Computed properties of Ba2Zn4Al2SiGe (Amm2)

This crystal was built from BaZn2AlGe (I4mm) by replacing 50% of the Ge by Si in an ordered pattern.

Method
Structure relaxed by r2SCAN in a DFT program. Relaxed separately: the hybrid HSE06, PBEsol and the machine-learned potential PET-OMat-S.

Computing times, on virtual CPUs of a shared Intel Xeon server
Method | k-points | One run
r2SCAN | 5×5×5 | 2.3 min on 1 CPU
PBEsol | 5×5×5 | 80 s on 1 CPU
r2SCAN+SOC | 5×5×5 | 2.8 min on 2 CPUs
HSE06 | 5×5×5 | 2.6 min on 4 CPUs
HISS | 5×5×5 | 2.8 min on 4 CPUs
PET-OMat-S | n/a | under 1 s on 1 CPU
One run is the wall time to compute the 10-atom cell from scratch, at fixed geometry with those k-points, plus any analysis of its bands, orbitals and charges, which differs between methods.

HSE06 tends to make a metal's bands too wide and its moments too large, so a GGA is often nearer to measurement. The density of states is a broadened average over interpolated bands, and can be 20% or more from the value at the Fermi level itself.

Properties
Property | r2SCAN | HSE06 | PBEsol | PET-OMat-S
Formation energy (eV/atom) | −0.333 | −0.315 | −0.316 | −0.300
Volume per atom (Å³) | 21.73 | 21.99 | 20.98 | 22.34
Bulk modulus (GPa) | n/a | 54 | 60 | 49
Density of states within 0.4 eV of E_F (states/eV per atom) | 0.32 | 0.26 | 0.33 | n/a
Shear modulus (GPa) | n/a | n/a | 39 | 32
Debye temperature from elasticity (K) | n/a | n/a | 319 | 291

It has no band gap in r2SCAN. It has none in HSE06 or HISS either.

Stability
At 0 K, r2SCAN finds no imaginary vibration at the zone centre.

Structure
data_Ba2Zn4Al2SiGe
_symmetry_space_group_name_H-M 'Amm2'
_symmetry_Int_Tables_number 38
_cell_length_a 6.349
_cell_length_b 6.344
_cell_length_c 10.792
_cell_angle_alpha 90
_cell_angle_beta 90
_cell_angle_gamma 90
loop_
_atom_site_label
_atom_site_fract_x
_atom_site_fract_y
_atom_site_fract_z
Al1 0 0 0.6223
Al2 0.5 0 0.123
Zn1 0.2592 0.2607 0.2511
Si1 0.5 0 0.8838
Ge1 0 0 0.3769
Ba1 0 0 0.0025
Ba2 0.5 0 0.4972